Relaxed structures: CoPtNi

A uniaxial stress strained CoPtNi along [11-20]. Positive strain is tensile. The atoms and the rest of the lattice relaxed, so that the only stress is the imposed one.

CoPtNi (P3m1), -0.75% uniaxial strain along [11-20], spin-polarized, relaxed in PBEsol (VASP):
{"group": "Cm", "cell": {"a": 4.546, "b": 2.598, "c": 6.219, "beta": 90.21}, "sites": [["Co", "2a", 0.167, 0.5, 0.6813], ["Ni", "2a", 0.4997, 0.5, 0.9842], ["Pt", "2a", 0.3333, 0, 0.3345]]}

CoPtNi (P3m1), +0.75% uniaxial strain along [11-20], spin-polarized, relaxed in PBEsol (VASP):
{"group": "Cm", "cell": {"a": 4.521, "b": 2.637, "c": 6.2, "beta": 90.21}, "sites": [["Co", "2a", 0.3337, 0, 0.6813], ["Ni", "2a", 0.4997, 0.5, 0.9842], ["Pt", "2a", 0.1666, 0.5, 0.3345]]}

CoPtNi (P3m1), +1.5% uniaxial strain along [11-20], spin-polarized, relaxed in PBEsol (VASP):
{"group": "Cm", "cell": {"a": 4.509, "b": 2.657, "c": 6.19, "beta": 90.43}, "sites": [["Co", "2a", 0.334, 0, 0.6813], ["Ni", "2a", 0.4993, 0.5, 0.9842], ["Pt", "2a", 0.1666, 0.5, 0.3345]]}

CoPtNi (P3m1), +1.5% uniaxial strain along [11-20], other dimensions held, spin-polarized, relaxed in PBEsol (VASP):
{"group": "Cm", "cell": {"a": 4.534, "b": 2.657, "c": 6.21, "beta": 90.0}, "sites": [["Co", "2a", 0.3337, 0, 0.6812], ["Ni", "2a", 0.4993, 0.5, 0.9842], ["Pt", "2a", 0.167, 0.5, 0.3346]]}
